Crystal record: Sb2GaAs3 (I-4m2)

Sb2GaAs3 was built from In2GaAs3 (I-4m2; itself made from InAs by substitution) by replacing In by Sb.

Method
LDA: plane-wave DFT (VASP), gave the structure
MACE-MPA-0: machine-learned potential, relaxed for itself

Computing times, on virtual CPUs of a shared server
Method | k-points | One run
LDA (VASP) | 10×10×10 | 2.4 min on 1 CPU
MACE-MPA-0 | n/a | under 1 s on 1 CPU
One run is the wall time to compute the 6-atom cell from scratch, at fixed geometry with those k-points, plus any analysis of its bands, orbitals and charges, which differs between methods.

The cell's proportions changed by 25% as it relaxed. A machine-learned potential finds that this structure, once disturbed, distorts and gains at least 160 meV per atom. The density of states is a broadened average over interpolated bands, and can be 20% or more from the value at the Fermi level itself.

Structure
The crystal is tetragonal (I-4m2). Its primitive cell in POSCAR format:
Sb2GaAs3
1.0
3.9456 0 0
0 3.9456 0
-1.9728 1.9728 10.4997
Ga As Sb
1 3 2
Direct
0.75 0.75 0.5
0.8174 0.1826 0.6347
0.1826 0.8174 0.3653
0.5 0.5 0
0.0938 0.4062 0.1876
0.4062 0.0938 0.8124

Properties
Formation energy (eV/atom): LDA gives 0.171, MACE-MPA-0 gives 0.101
Volume per atom (Å³): LDA gives 27.24, MACE-MPA-0 gives 30.38
Density of states at E_F (states/eV per atom): LDA gives 0.29

It has no band gap in LDA, and the states at the Fermi level are mainly As p and Sb p.

Stability
At 0 K, MACE-MPA-0 finds it unstable, with imaginary vibration at the zone centre (down to 34i cm⁻¹). In LDA it is unstable against its elements.